Relaxed structures from a DFT study of Ti on Ge's site in GeSe2 (I-42d)

They can include metastable forms and reference structures, such as a clean host or a free molecule. Learned potentials proposed many of the starting structures, and made any amorphous part.

A periodic cell (Ge15Se32Ti), relaxed in r2SCAN+rVV10:
48
Lattice="-11.5864 0 0 0 -11.5864 0 -5.7932 -5.7932 9.6418" pbc="T T T"
Ge -5.791 -11.583 0.016
Ge -5.795 -5.792 0.008
Se -10.136 -10.08 1.179
Se -4.346 -10.147 1.226
Se -7.239 -7.252 1.2
Se -1.444 -7.242 1.204
Se -10.156 -4.362 1.201
Se -4.347 -4.339 1.198
Se -1.466 -1.509 1.178
Se -7.237 -1.444 1.211
Ge -11.574 -8.666 2.416
Ge -5.789 -8.684 2.41
Ge -11.614 -2.935 2.406
Ge -5.789 -2.894 2.404
Se -10.152 -13.056 3.569
Se -4.345 -13.056 3.633
Se -13.018 -10.123 3.601
Se -7.24 -10.099 3.639
Se -4.328 -7.256 3.611
Se -13.044 -4.367 3.639
Se -7.243 -4.323 3.61
Se -10.161 -7.228 3.655
Ge -14.461 -8.69 4.821
Ge -8.695 -8.667 4.842
Ge -14.485 -2.914 4.83
Ge -8.705 -2.887 4.806
Se -13.035 -13.051 6.027
Se -7.26 -13.035 6.007
Se -10.14 -10.132 6.027
Se -4.329 -10.139 6.009
Se -13.009 -7.228 5.995
Se -7.254 -7.218 6.045
Se -4.337 -4.36 6.043
Se -10.158 -4.332 5.992
Ge -14.477 -11.59 7.215
Ge -8.696 -11.586 7.218
Ge -14.448 -5.799 7.217
Ge -8.714 -5.761 7.219
Se -13.017 -15.942 8.435
Se -15.938 -13.023 8.411
Se -10.134 -13.017 8.442
Se -13.04 -10.157 8.438
Se -7.233 -10.155 8.414
Se -10.14 -7.213 8.431
Se -7.278 -15.927 8.45
Se -15.848 -7.243 8.46
Ge -5.798 -11.595 9.629
Ti -17.374 -5.807 9.639

A periodic cell (Ge15Se32Ti, charge +2), relaxed in r2SCAN+rVV10 with forces of up to 0.16 eV/Å left:
48
Lattice="-11.5864 0 0 0 -11.5864 0 -5.7932 -5.7932 9.6418" pbc="T T T"
Ge -5.826 -11.613 0.088
Ge -5.836 -5.812 0.105
Ge -0.086 -5.798 0.081
Se -0.693 -0.67 0.971
Se -4.416 -10.137 1.246
Se -1.54 -7.352 1.171
Se -10.181 -4.329 1.221
Se -7.273 -1.503 1.227
Se -7.276 -7.28 1.289
Se -4.398 -4.379 1.325
Se -10.498 -10.683 1.383
Ge -11.472 -2.664 2.333
Ge -11.756 -8.771 2.448
Ge -5.852 -8.726 2.5
Ge -5.843 -2.908 2.499
Se -13.14 -4.029 3.342
Se -10.124 -7.414 3.434
Se -13.145 -10.276 3.626
Se -4.499 -12.933 3.706
Se -7.273 -10.229 3.664
Se -4.35 -7.32 3.691
Se -7.263 -4.356 3.725
Se -10.074 -12.993 3.751
Ge -2.916 -14.295 4.781
Ge -8.757 -8.793 4.829
Ge -8.731 -14.524 4.919
Ge -14.494 -8.792 4.857
Se -12.791 -7.357 5.767
Se -4.181 -4.515 5.923
Se -7.344 -7.279 5.982
Se -10.251 -4.399 6.009
Se -13.027 -13.078 6.13
Se -7.351 -13 6.099
Se -4.332 -10.183 6.143
Se -10.237 -10.125 6.096
Ge -14.178 -5.981 6.983
Ge -8.76 -5.805 7.181
Ge -14.474 -11.639 7.34
Ge -8.8 -11.567 7.312
Se -15.843 -7.244 8.123
Se -7.235 -15.825 8.187
Ti -16.593 -16.6 8.504
Se -13.171 -16.03 8.468
Se -10.192 -13.038 8.523
Se -13.079 -10.174 8.541
Se -7.279 -10.145 8.493
Se -15.973 -13.058 8.558
Se -10.028 -7.199 8.607

A periodic cell (Ge15Se32Ti, charge -2), relaxed in r2SCAN+rVV10 with forces of up to 0.10 eV/Å left:
48
Lattice="-11.5864 0 0 0 -11.5864 0 -5.7932 -5.7932 9.6418" pbc="T T T"
Ge -5.756 -11.548 0.021
Ge -0.011 -5.797 0.019
Se -10.067 -10.118 1.044
Se -7.223 -7.225 1.207
Se -10.159 -4.341 1.2
Se -4.341 -4.321 1.176
Se -1.481 -1.491 1.223
Se -7.209 -1.405 1.237
Se -4.318 -10.142 1.276
Se -1.437 -7.168 1.281
Ge -11.462 -8.666 2.399
Ge -5.786 -8.682 2.429
Ge -11.668 -2.945 2.409
Ge -5.79 -2.896 2.419
Se -10.161 -13.059 3.56
Se -13.033 -10.134 3.552
Se -7.251 -10.097 3.641
Se -4.342 -7.26 3.649
Se -7.257 -4.334 3.609
Se -4.345 -13.08 3.666
Se -10.085 -7.138 3.733
Se -13.051 -4.402 3.708
Ge -8.714 -14.46 4.798
Ge -14.421 -8.718 4.791
Ge -8.657 -8.605 4.854
Ge -14.491 -2.948 4.88
Se -12.92 -7.254 5.822
Se -13.041 -13.014 6.005
Se -7.252 -13.008 5.973
Se -10.106 -10.093 6.032
Se -4.335 -10.133 6.017
Se -10.169 -4.287 5.995
Se -7.223 -7.204 6.101
Se -4.287 -4.354 6.156
Ge -14.5 -11.59 7.215
Ge -8.682 -11.576 7.218
Ge -8.696 -5.702 7.245
Ge -14.362 -5.907 7.269
Se -15.956 -13.024 8.421
Se -10.144 -13.021 8.42
Se -13.053 -10.152 8.445
Se -7.227 -10.146 8.424
Se -15.941 -7.271 8.425
Se -10.16 -7.195 8.401
Se -12.975 -15.905 8.483
Se -7.326 -15.869 8.517
Ge -11.576 -11.577 9.635
Ti -5.794 -5.801 9.633

A periodic cell (Ge15Se32Ti, charge -1, net moment 1 μB), relaxed in r2SCAN+rVV10:
48
Lattice="-11.5864 0 0 0 -11.5864 0 -5.7932 -5.7932 9.6418" pbc="T T T"
Ti -11.577 -11.583 0.01
Ge -5.774 -11.566 0.03
Ge -5.787 -5.785 0.005
Se -10.101 -10.071 1.198
Se -7.222 -7.246 1.204
Se -1.425 -7.204 1.222
Se -10.161 -4.359 1.205
Se -4.349 -4.324 1.196
Se -1.482 -1.503 1.204
Se -7.224 -1.427 1.233
Se -4.33 -10.142 1.259
Ge -5.776 -8.675 2.432
Ge -11.515 -8.638 2.407
Ge -11.651 -2.933 2.394
Ge -5.79 -2.891 2.424
Se -10.152 -13.064 3.551
Se -13.001 -10.097 3.578
Se -4.32 -7.239 3.625
Se -7.238 -4.33 3.624
Se -4.341 -13.069 3.659
Se -7.223 -10.087 3.665
Se -10.129 -7.179 3.69
Se -13.029 -4.389 3.676
Ge -14.429 -8.68 4.811
Ge -14.474 -2.935 4.847
Ge -8.72 -2.886 4.801
Ge -8.681 -8.634 4.85
Se -13.033 -13.036 6.021
Se -7.271 -13.019 5.987
Se -10.126 -10.115 6.027
Se -4.303 -10.136 5.997
Se -12.963 -7.233 5.96
Se -10.174 -4.322 5.982
Se -7.263 -7.203 6.084
Se -4.297 -4.361 6.093
Ge -14.475 -11.589 7.22
Ge -8.689 -11.574 7.217
Ge -14.414 -5.849 7.254
Ge -8.711 -5.708 7.252
Se -12.992 -15.935 8.446
Se -15.941 -13.03 8.402
Se -10.125 -13.012 8.443
Se -13.042 -10.148 8.448
Se -7.227 -10.141 8.409
Se -15.863 -7.256 8.436
Se -10.149 -7.197 8.429
Se -7.288 -15.883 8.461
Ge -5.79 -11.586 9.624

A periodic cell (Ge15Se32Ti, charge -2), relaxed in r2SCAN+rVV10 with forces of up to 0.14 eV/Å left:
48
Lattice="-11.5864 0 0 0 -11.5864 0 -5.7932 -5.7932 9.6418" pbc="T T T"
Ge -0.039 -5.812 0.02
Ge -5.767 -11.503 0.096
Ti -11.687 -11.424 0.364
Se -9.885 -9.787 0.737
Se -1.497 -1.813 1.009
Se -7.287 -7.218 1.183
Se -4.383 -4.326 1.191
Se -1.378 -7.27 1.306
Se -10.186 -4.415 1.282
Se -7.212 -1.394 1.285
Se -4.357 -10.076 1.368
Ge -11.353 -8.789 2.26
Ge -5.787 -2.888 2.449
Ge -5.821 -8.556 2.497
Ge -11.682 -2.99 2.452
Se -12.515 -10.751 2.703
Se -10.204 -13.076 3.599
Se -7.321 -10.058 3.607
Se -7.243 -4.355 3.613
Se -4.343 -13.059 3.682
Se -10.292 -7.28 3.787
Se -4.541 -7.125 3.8
Se -13.057 -4.411 3.769
Ge -2.728 -8.703 4.518
Ge -8.732 -2.926 4.787
Ge -14.493 -14.499 4.912
Ge -8.715 -8.652 4.882
Se -7.306 -13.042 5.979
Se -13.099 -12.946 6.047
Se -4.333 -9.954 5.988
Se -10.143 -4.38 6.008
Se -10.147 -10.131 6.078
Se -13.123 -7.156 6.067
Se -7.281 -7.242 6.135
Se -4.309 -4.295 6.207
Ge -8.732 -11.633 7.242
Ge -14.583 -11.431 7.162
Ge -8.705 -5.757 7.318
Ge -14.458 -5.81 7.395
Se -15.942 -12.945 8.389
Se -7.276 -10.187 8.423
Se -13.043 -10.084 8.411
Se -12.92 -15.868 8.468
Se -7.3 -15.89 8.488
Se -10.169 -13.03 8.5
Se -10.146 -7.19 8.54
Se -15.95 -7.097 8.684
Ge -11.652 -11.548 9.64

A periodic cell (Ge31Se64Ti), relaxed in r2SCAN+rVV10:
96
Lattice="0 -11.5864 -9.6418 -11.5864 0 -9.6418 11.5864 0 -9.6418" pbc="T T T"
Se -1.433 -10.116 -25.328
Ge -2.886 -8.69 -24.111
Se -4.32 -10.139 -22.906
Se 1.459 -10.136 -22.911
Se -1.462 -7.238 -22.899
Ge 2.891 -11.584 -21.7
Se -7.229 -10.157 -20.491
Se -1.445 -10.15 -20.493
Se 4.336 -10.145 -20.491
Se -4.35 -7.23 -20.496
Se 1.451 -7.24 -20.501
Se -1.441 -4.363 -20.495
Ge 5.781 -11.584 -19.285
Ge 0.002 -5.81 -19.293
Se -10.138 -10.082 -18.1
Se -4.347 -10.132 -18.077
Se 1.438 -10.139 -18.081
Se 7.227 -10.144 -18.082
Se -1.439 -7.25 -18.084
Se -7.233 -7.248 -18.09
Se 4.36 -7.238 -18.076
Se 1.429 -4.358 -18.083
Se -4.352 -4.332 -18.098
Se -1.442 -1.509 -18.106
Ge -5.794 -8.689 -16.876
Ge -0.003 -8.696 -16.874
Ge 5.798 -8.687 -16.875
Ge -0.022 -2.937 -16.864
Ge 5.793 -2.898 -16.872
Se -7.242 -10.118 -15.662
Se -1.452 -10.126 -15.663
Se 4.348 -10.125 -15.678
Se 1.444 -7.264 -15.662
Se 7.244 -7.252 -15.665
Se -4.349 -7.241 -15.68
Se -7.238 -4.344 -15.685
Se 4.341 -4.335 -15.67
Se -4.342 -1.468 -15.661
Se 1.427 -1.476 -15.682
Se -10.155 -7.217 -15.618
Se -1.435 -4.373 -15.622
Ge -8.689 -8.676 -14.463
Ge -2.908 -8.684 -14.469
Ge 2.899 -8.698 -14.463
Ge -8.67 -2.896 -14.471
Ge -2.898 -2.913 -14.462
Ge 2.887 -2.898 -14.469
Se -4.366 -10.143 -13.303
Se -7.243 -7.238 -13.254
Se -1.469 -7.24 -13.265
Se 4.334 -7.242 -13.264
Se -10.111 -4.336 -13.261
Se 1.461 -4.347 -13.255
Se 7.254 -4.336 -13.261
Se -1.459 -1.453 -13.27
Se -7.215 -1.434 -13.309
Se 4.322 -1.445 -13.271
Se 1.477 -10.154 -13.246
Se -4.342 -4.346 -13.246
Ge -2.93 -11.563 -12.067
Ge -8.685 -5.793 -12.051
Ge 2.899 -5.796 -12.053
Ge 8.685 -5.791 -12.055
Ge -8.652 -0.021 -12.064
Ge -2.889 -0.005 -12.056
Ge -2.898 -5.793 -12.047
Se 1.441 -7.227 -10.853
Se 4.346 -4.355 -10.851
Se 1.447 -1.439 -10.855
Se 7.231 -1.427 -10.854
Se -1.497 -10.141 -10.833
Se -4.338 -7.234 -10.839
Se -7.251 -4.354 -10.833
Se -1.451 -4.347 -10.85
Se -10.083 -1.44 -10.822
Se -4.336 -1.442 -10.85
Ti 0 -11.583 -9.64
Ge -5.791 -5.793 -9.645
Ge 0.001 -5.78 -9.647
Ge 5.793 -5.792 -9.644
Ge -5.775 0.001 -9.642
Ge 0.003 -0.001 -9.645
Se -1.429 -7.23 -8.436
Se -4.356 -4.345 -8.436
Se 1.44 -4.337 -8.439
Se -7.221 -1.439 -8.435
Se -1.433 -1.445 -8.434
Se 4.352 -1.448 -8.434
Ge 0.021 -8.655 -7.221
Ge 0.006 -2.891 -7.228
Ge 5.796 -2.895 -7.236
Se -1.445 -4.324 -6.021
Se -4.347 -1.457 -6.03
Se 1.454 -1.457 -6.019
Ge -2.894 -2.885 -4.821
Se -1.471 -1.429 -3.608

A periodic cell (Ge31Se64Ti, charge -2), relaxed in r2SCAN+rVV10:
96
Lattice="0 -11.5864 -9.6418 -11.5864 0 -9.6418 11.5864 0 -9.6418" pbc="T T T"
Ti -0.069 -11.413 -28.605
Se -0.882 -10.751 -26.282
Se -1.503 -7.188 -22.986
Se 1.473 -10.118 -22.89
Se -4.296 -10.031 -22.91
Ge -2.95 -11.519 -21.758
Ge 8.685 -11.553 -21.656
Ge -2.878 -5.831 -21.729
Ge 2.878 -5.783 -21.672
Se -7.101 -10.169 -20.617
Se -1.436 -10.134 -20.531
Se 4.32 -10.14 -20.461
Se -4.396 -7.225 -20.524
Se 1.429 -7.233 -20.491
Se -1.506 -4.369 -20.431
Ge -0.02 -11.565 -19.304
Ge -0.022 -5.799 -19.277
Ge 5.768 -5.785 -19.272
Ge 5.798 -11.539 -19.232
Se -9.821 -9.82 -18.605
Se -1.443 -1.797 -18.319
Se 1.422 -10.15 -18.057
Se -4.349 -10.113 -18.075
Se -1.45 -7.268 -18.078
Se -7.244 -7.203 -18.074
Se 4.319 -7.248 -18.115
Se -4.358 -4.325 -18.073
Se 7.212 -10.088 -18.007
Se 1.439 -4.442 -18.001
Ge -11.285 -8.793 -17.089
Ge -5.812 -8.676 -16.89
Ge -0.012 -8.696 -16.853
Ge -0.037 -2.967 -16.872
Ge 5.773 -8.602 -16.805
Ge -5.787 -2.883 -16.848
Se -7.249 -10.108 -15.666
Se 4.29 -10.101 -15.69
Se -4.363 -7.251 -15.665
Se -7.262 -4.318 -15.667
Se 4.363 -4.306 -15.685
Se -4.324 -1.456 -15.653
Se 1.408 -1.43 -15.741
Se -1.463 -10.128 -15.642
Se -10.193 -7.276 -15.587
Se 1.419 -7.26 -15.63
Se -1.414 -4.387 -15.554
Se 7.101 -7.217 -15.509
Ge 8.882 -8.829 -14.803
Ge 2.88 -2.852 -14.536
Ge -8.674 -8.659 -14.448
Ge -2.927 -8.694 -14.447
Ge 2.875 -8.699 -14.424
Ge -8.696 -2.887 -14.427
Ge -2.871 -2.891 -14.446
Ge 8.691 -2.879 -14.433
Se -4.364 -10.168 -13.284
Se 4.315 -7.188 -13.277
Se -10.147 -4.355 -13.26
Se 1.466 -4.283 -13.289
Se -7.268 -1.414 -13.269
Se -1.465 -1.395 -13.275
Se 4.32 -1.427 -13.292
Se 1.462 -10.117 -13.169
Se -7.246 -7.231 -13.208
Se -1.487 -7.243 -13.245
Se -4.335 -4.318 -13.233
Se 7.254 -4.292 -13.204
Ge 2.897 -5.721 -12.072
Ge -2.909 -5.782 -12.032
Ge -8.712 -0.032 -11.965
Ge 2.892 -0.001 -12.048
Se 1.428 -7.141 -10.893
Se -1.507 -10.113 -10.816
Se -4.333 -7.218 -10.804
Se -7.255 -4.336 -10.842
Se -1.468 -4.331 -10.836
Se 4.346 -4.311 -10.831
Se -4.258 -1.432 -10.806
Se 1.453 -1.435 -10.831
Se 7.201 -1.4 -10.835
Se -10.164 -1.334 -10.677
Ge -5.746 0 -9.667
Ge -0.018 -5.76 -9.615
Ge 5.798 -5.776 -9.648
Se -4.364 -4.332 -8.452
Se -1.326 -7.256 -8.352
Se 1.434 -4.299 -8.436
Se -7.216 -1.401 -8.437
Se -1.441 -1.432 -8.437
Se 4.362 -1.421 -8.398
Ge -5.78 -2.868 -7.247
Ge -0.007 -2.869 -7.214
Se -1.454 -4.315 -6.018
Se -4.33 -1.445 -6.029
Se 1.444 -1.448 -5.997
Se -1.465 -1.433 -3.574

A periodic cell (Ge31Se64Ti, charge -1, net moment 1 μB), relaxed in r2SCAN+rVV10:
96
Lattice="0 -11.5864 -9.6418 -11.5864 0 -9.6418 11.5864 0 -9.6418" pbc="T T T"
Ti 0.001 -11.585 -28.92
Se -1.43 -10.086 -25.343
Ge -2.88 -8.69 -24.113
Se -4.325 -10.125 -22.895
Se 1.472 -10.132 -22.914
Se -1.46 -7.233 -22.896
Ge 2.895 -11.585 -21.701
Se -7.199 -10.157 -20.517
Se -1.442 -10.148 -20.493
Se 4.323 -10.147 -20.474
Se -4.346 -7.23 -20.494
Se 1.449 -7.236 -20.508
Se -1.44 -4.357 -20.485
Ge -5.777 -11.579 -19.282
Ge 0.008 -5.805 -19.285
Se -10.116 -10.07 -18.073
Se -4.349 -10.133 -18.062
Se 1.437 -10.139 -18.073
Se 7.231 -10.142 -18.081
Se -1.432 -7.261 -18.09
Se -7.234 -7.247 -18.1
Se 4.362 -7.239 -18.07
Se -4.348 -4.332 -18.104
Se -1.467 -1.515 -18.072
Se 1.427 -4.385 -18.047
Ge -5.797 -8.68 -16.875
Ge 0.001 -8.693 -16.86
Ge 5.802 -8.69 -16.869
Ge -11.517 -8.638 -16.869
Ge -5.783 -2.901 -16.876
Ge -0.065 -2.947 -16.87
Ge 5.788 -2.894 -16.87
Se -7.243 -10.107 -15.66
Se -1.45 -10.119 -15.652
Se 4.355 -10.129 -15.671
Se 1.461 -7.255 -15.667
Se -4.334 -7.233 -15.704
Se 7.244 -7.247 -15.662
Se -7.247 -4.346 -15.704
Se 4.344 -4.336 -15.667
Se -4.34 -1.476 -15.657
Se 1.432 -1.497 -15.7
Se -10.155 -7.178 -15.569
Se -1.431 -4.408 -15.575
Ge -8.684 -8.655 -14.461
Ge -2.927 -8.685 -14.465
Ge 2.9 -8.704 -14.455
Ge -8.654 -2.896 -14.463
Ge -2.896 -2.928 -14.463
Ge 2.883 -2.895 -14.472
Se -4.4 -10.149 -13.346
Se -1.479 -7.243 -13.263
Se 4.337 -7.239 -13.261
Se -10.102 -4.337 -13.261
Se 1.463 -4.349 -13.252
Se 7.255 -4.341 -13.258
Se 4.329 -1.457 -13.257
Se -7.18 -1.43 -13.347
Se -1.466 -1.449 -13.276
Se 1.503 -10.148 -13.221
Se -7.235 -7.247 -13.222
Se -4.346 -4.331 -13.219
Ge -2.89 0 -12.06
Ge -2.94 -11.515 -12.048
Ge -8.678 -5.786 -12.043
Ge -2.903 -5.797 -12.044
Ge 2.898 -5.798 -12.049
Ge 8.692 -5.787 -12.049
Ge -8.638 -0.064 -12.048
Se -1.505 -10.113 -10.851
Se -1.447 -4.348 -10.86
Se -10.077 -1.464 -10.855
Se 1.446 -1.437 -10.853
Se 7.206 -1.423 -10.878
Se -4.333 -7.235 -10.821
Se 1.442 -7.227 -10.845
Se 4.345 -4.354 -10.848
Se -7.25 -4.347 -10.819
Se -4.321 -1.435 -10.833
Ge -5.791 -5.791 -9.638
Ge -0.002 -5.778 -9.641
Ge 5.796 -5.791 -9.645
Ge 0.003 0.001 -9.642
Ge 5.786 -0.001 -9.643
Se -1.423 -7.196 -8.401
Se -4.358 -4.342 -8.431
Se 1.437 -4.319 -8.448
Se -7.226 -1.436 -8.436
Se -1.431 -1.441 -8.427
Se 4.357 -1.442 -8.418
Ge 0.004 -2.89 -7.216
Se -1.458 -4.328 -6.026
Se -4.352 -1.456 -6.026
Se 1.453 -1.463 -6.006
Ge -2.892 -2.877 -4.811
Se -1.497 -1.429 -3.582

A periodic cell (Ge15Se32Ti, charge -1, net moment 1 μB), relaxed in r2SCAN+rVV10:
48
Lattice="-11.5864 0 0 0 -11.5864 0 -5.7932 -5.7932 9.6418" pbc="T T T"
Ge -5.803 -11.566 0.025
Ti -11.791 -11.36 0.494
Se -9.895 -9.85 0.9
Se -1.508 -1.753 1.118
Se -7.281 -7.221 1.172
Se -10.14 -4.344 1.24
Se -4.382 -4.331 1.173
Se -7.252 -1.413 1.243
Se -4.396 -10.11 1.26
Se -1.345 -7.192 1.274
Ge -11.321 -8.635 2.296
Ge -5.839 -8.629 2.424
Ge -5.801 -2.889 2.406
Ge -11.659 -3.008 2.48
Se -12.648 -10.431 2.984
Se -10.207 -13.086 3.625
Se -4.328 -13.089 3.636
Se -7.31 -10.047 3.641
Se -4.362 -7.252 3.62
Se -7.252 -4.334 3.596
Se -10.21 -7.178 3.812
Se -13.045 -4.45 3.767
Ge -2.785 -8.804 4.631
Ge -8.703 -2.905 4.818
Ge -8.677 -8.599 4.914
Ge -14.506 -2.958 4.886
Se -4.343 -10.126 5.932
Se -13.063 -13.011 5.999
Se -7.265 -13.027 5.994
Se -10.118 -4.358 6.038
Se -10.125 -10.099 6.064
Se -13.145 -7.238 6.074
Se -4.381 -4.316 6.149
Se -7.203 -7.211 6.151
Ge -8.696 -11.588 7.228
Ge -14.528 -11.549 7.163
Ge -8.668 -5.747 7.321
Ge -14.576 -5.85 7.354
Se -12.969 -15.962 8.363
Se -15.949 -12.986 8.396
Se -13.062 -10.129 8.392
Se -7.22 -10.141 8.39
Se -10.129 -13.009 8.472
Se -10.136 -7.213 8.473
Se -7.366 -15.856 8.605
Se -16.114 -7.018 8.719
Ge -11.632 -11.564 9.62
Ge -17.365 -11.549 9.635

A periodic cell (Ge15Se32Ti), relaxed in HSE06:
48
Lattice="-11.5864 0 0 0 -11.5864 0 -5.7932 -5.7932 9.6418" pbc="T T T"
Ge -5.795 -11.579 0.011
Ge -5.796 -5.79 0.001
Ti -0.003 -0.014 0.003
Se -10.159 -10.09 1.169
Se -4.364 -10.148 1.227
Se -7.217 -7.251 1.2
Se -1.427 -7.248 1.194
Se -10.169 -4.358 1.197
Se -4.369 -4.34 1.201
Se -1.448 -1.509 1.17
Se -7.219 -1.445 1.21
Ge -11.572 -8.665 2.413
Ge -5.79 -8.685 2.417
Ge -11.615 -2.935 2.404
Ge -5.794 -2.894 2.412
Se -10.153 -13.072 3.569
Se -4.348 -13.062 3.628
Se -13.013 -10.101 3.61
Se -7.232 -10.094 3.646
Se -4.331 -7.261 3.608
Se -13.041 -4.351 3.643
Se -7.245 -4.315 3.615
Se -10.162 -7.238 3.652
Ge -14.464 -8.682 4.818
Ge -8.695 -8.668 4.829
Ge -8.705 -2.887 4.805
Ge -2.902 -2.909 4.823
Se -13.057 -13.05 6.026
Se -7.277 -13.031 6.005
Se -10.119 -10.132 6.022
Se -4.307 -10.145 6.001
Se -13.016 -7.229 5.991
Se -7.277 -7.223 6.045
Se -4.31 -4.364 6.044
Se -10.139 -4.338 5.99
Ge -14.481 -11.593 7.221
Ge -8.696 -11.584 7.221
Ge -14.446 -5.81 7.221
Ge -8.713 -5.761 7.225
Se -13.024 -15.953 8.431
Se -15.936 -13.015 8.421
Se -10.131 -13.004 8.445
Se -13.041 -10.167 8.434
Se -7.235 -10.164 8.415
Se -10.135 -7.197 8.44
Se -7.271 -15.943 8.46
Se -15.859 -7.22 8.477
Ge -5.798 -11.592 9.627

A periodic cell (Ge15Se32Ti, charge -1, net moment 1 μB), relaxed in HSE06:
48
Lattice="-11.5864 0 0 0 -11.5864 0 -5.7932 -5.7932 9.6418" pbc="T T T"
Ti -11.58 -11.584 0.009
Ge -5.78 -11.571 0.026
Ge -5.785 -5.787 0.004
Se -10.114 -10.063 1.229
Se -7.206 -7.25 1.199
Se -1.401 -7.215 1.213
Se -10.184 -4.36 1.21
Se -4.372 -4.324 1.202
Se -1.475 -1.52 1.213
Se -7.211 -1.432 1.231
Se -4.358 -10.144 1.259
Ge -5.777 -8.67 2.436
Ge -11.511 -8.637 2.405
Ge -11.654 -2.927 2.395
Ge -5.793 -2.888 2.43
Se -10.152 -13.08 3.55
Se -12.993 -10.075 3.577
Se -4.318 -7.249 3.627
Se -7.235 -4.317 3.629
Se -4.345 -13.084 3.667
Se -7.211 -10.068 3.679
Se -10.137 -7.195 3.685
Se -13.015 -4.372 3.683
Ge -14.428 -8.675 4.809
Ge -8.687 -8.635 4.847
Ge -14.47 -2.935 4.845
Ge -8.724 -2.891 4.797
Se -13.052 -13.037 6.025
Se -7.298 -13.013 5.981
Se -10.115 -10.118 6.019
Se -4.281 -10.143 5.982
Se -12.99 -7.224 5.971
Se -10.16 -4.336 5.968
Se -7.291 -7.207 6.09
Se -4.282 -4.364 6.086
Ge -14.471 -11.584 7.221
Ge -8.69 -11.567 7.217
Ge -14.424 -5.845 7.255
Ge -8.712 -5.701 7.253
Se -12.997 -15.954 8.44
Se -7.289 -15.892 8.434
Se -15.93 -13.013 8.402
Se -10.114 -12.996 8.448
Se -7.224 -10.153 8.407
Se -15.841 -7.248 8.428
Se -10.137 -7.179 8.438
Se -13.037 -10.162 8.451
Ge -5.786 -11.586 9.619

A periodic cell (Ge15Se32Ti, charge -2), relaxed in HSE06:
48
Lattice="-11.5864 0 0 0 -11.5864 0 -5.7932 -5.7932 9.6418" pbc="T T T"
Ge -0.032 -5.809 0.017
Ge -5.775 -11.502 0.098
Ti -11.691 -11.409 0.379
Se -9.896 -9.797 0.704
Se -1.46 -1.799 1.002
Se -7.266 -7.231 1.17
Se -4.41 -4.321 1.186
Se -1.361 -7.269 1.295
Se -10.192 -4.419 1.28
Se -7.21 -1.39 1.282
Se -4.38 -10.082 1.379
Ge -11.345 -8.785 2.227
Ge -11.674 -2.994 2.448
Ge -5.791 -2.877 2.446
Ge -5.821 -8.557 2.507
Se -12.516 -10.732 2.675
Se -10.202 -13.095 3.589
Se -7.322 -10.038 3.611
Se -7.241 -4.334 3.616
Se -4.336 -13.071 3.673
Se -10.304 -7.311 3.782
Se -4.525 -7.153 3.81
Se -13.04 -4.396 3.781
Ge -14.308 -8.721 4.533
Ge -8.74 -2.931 4.792
Ge -14.49 -14.5 4.912
Ge -8.721 -8.65 4.889
Se -7.326 -13.05 5.987
Se -13.115 -12.936 6.032
Se -4.33 -9.953 6.002
Se -10.128 -4.399 6.008
Se -10.134 -10.133 6.082
Se -13.136 -7.153 6.064
Se -7.292 -7.253 6.15
Se -4.305 -4.277 6.219
Ge -8.73 -11.627 7.25
Ge -14.588 -11.438 7.161
Ge -8.696 -5.759 7.329
Ge -14.47 -5.807 7.387
Se -15.937 -12.939 8.393
Se -7.281 -10.189 8.437
Se -13.045 -10.1 8.398
Se -12.933 -15.891 8.459
Se -7.288 -15.903 8.503
Se -10.17 -13.021 8.496
Se -10.143 -7.172 8.55
Se -15.957 -7.052 8.712
Ge -11.655 -11.55 9.628

A periodic cell (Ge15Se32Ti, charge +2), relaxed in HSE06:
48
Lattice="-11.5864 0 0 0 -11.5864 0 -5.7932 -5.7932 9.6418" pbc="T T T"
Ge -5.824 -11.605 0.077
Ge -5.833 -5.812 0.111
Ge -0.087 -5.797 0.082
Se -0.687 -0.678 0.995
Se -4.421 -10.136 1.248
Se -1.515 -7.372 1.158
Se -10.209 -4.319 1.231
Se -7.264 -1.495 1.216
Se -7.27 -7.276 1.289
Se -4.404 -4.367 1.316
Se -10.523 -10.708 1.369
Ge -11.477 -2.649 2.344
Ge -11.746 -8.784 2.45
Ge -5.85 -8.723 2.491
Ge -5.843 -2.902 2.484
Se -13.155 -4.008 3.336
Se -10.11 -7.437 3.431
Se -13.147 -10.267 3.616
Se -10.065 -12.996 3.747
Se -4.51 -12.955 3.718
Se -7.252 -10.213 3.672
Se -4.351 -7.329 3.687
Se -7.247 -4.34 3.721
Ge -2.935 -14.311 4.799
Ge -8.743 -8.797 4.831
Ge -8.713 -14.516 4.914
Ge -2.915 -8.792 4.85
Se -12.812 -7.377 5.772
Se -7.345 -7.273 5.974
Se -4.181 -4.532 5.951
Se -10.224 -4.383 6.01
Se -13.052 -13.083 6.136
Se -7.342 -13.013 6.106
Se -4.33 -10.173 6.146
Se -10.212 -10.128 6.099
Ge -14.183 -5.989 6.995
Ge -8.76 -5.809 7.171
Ge -14.48 -11.631 7.338
Ge -8.786 -11.576 7.308
Se -15.895 -7.194 8.129
Se -7.217 -15.855 8.19
Ti -16.604 -16.581 8.503
Se -13.176 -16.045 8.468
Se -10.183 -13.022 8.531
Se -13.075 -10.188 8.542
Se -7.273 -10.162 8.48
Se -15.97 -13.034 8.567
Se -10.049 -7.187 8.581
